Relaxed structures: Ag2PbBr4

Films of Ag2PbBr4 were cut with (010) or (110) faces. Each has the bulk's composition, and bare surfaces. Indices refer to the conventional cell of the ordered crystal (C2/m). The in-plane lattice was held at the bulk's, and all atoms relaxed.

Ag2PbBr4 (C2/m), relaxed in PBEsol:
{"group": "C2/m", "cell": {"a": 13.397, "b": 4.482, "c": 7.469, "beta": 104.27}, "sites": [["Ag", "4i", 0.1556, 0.5, 0.5881], ["Br", "4i", 0.1291, 0, 0.3936], ["Br", "4i", 0.1331, 0.5, 0.9202], ["Pb", "2a", 0, 0, 0]]}

The (010) surface of Ag2PbBr4 (C2/m), 11.2 Å film, relaxed in PBEsol:
35
Lattice="7.4626 0.0022 0 -3.3339 12.9976 0 0 0 21.9648" pbc="T T F"
Br 6.518 1.682 6.44
Br -2.39 11.318 6.44
Br 3.226 5.027 6.479
Br 0.903 7.973 6.479
Pb -1.667 6.499 6.711
Ag 4.468 2.873 7.223
Ag -0.339 10.127 7.223
Pb 0 0 8.591
Br 2.566 1.645 8.719
Ag 2.03 4.34 8.736
Br -0.608 4.792 8.705
Br 4.736 8.208 8.705
Ag 2.098 8.66 8.736
Br 1.563 11.355 8.719
Ag 3.858 1.479 10.982
Br 6.403 1.744 10.982
Br 3.284 4.885 10.982
Pb -1.667 6.499 10.982
Br 0.845 8.115 10.982
Br -2.275 11.256 10.982
Ag 0.271 11.521 10.982
Br 2.566 1.645 13.246
Ag 2.03 4.34 13.229
Ag 2.098 8.66 13.229
Br 1.563 11.355 13.246
Br -0.608 4.792 13.26
Br 4.736 8.208 13.26
Pb 0 0 13.374
Ag 4.468 2.873 14.742
Ag -0.339 10.127 14.742
Pb -1.667 6.499 15.254
Br 6.518 1.682 15.525
Br 3.226 5.027 15.485
Br 0.903 7.973 15.485
Br -2.39 11.318 15.525

The (110) surface of Ag2PbBr4 (C2/m), 12.7 Å film, relaxed in PBEsol:
21
Lattice="7.4626 0.0021 0 -1.6669 6.8744 0 0 0 24.5853" pbc="T T F"
Br -0.375 6.246 6.602
Br 2.707 3.021 7.722
Pb 0.233 1.508 8.029
Ag 1.169 5.086 8.327
Br 5.028 0.09 8.393
Ag 3.798 4.561 9.605
Br 6.411 3.996 9.726
Br 1.114 0.639 10.629
Ag 1.965 6.752 10.6
Br 2.59 4.486 12.01
Pb 0.001 2.918 12.293
Br 4.874 1.353 12.575
Br -1.112 5.197 13.956
Ag 3.833 5.961 13.985
Br 1.053 1.842 14.859
Ag 3.666 1.278 14.98
Br 2.436 5.749 16.192
Ag 6.295 0.753 16.259
Pb -0.231 4.329 16.556
Br 4.757 2.818 16.863
Br -1.291 6.465 17.983
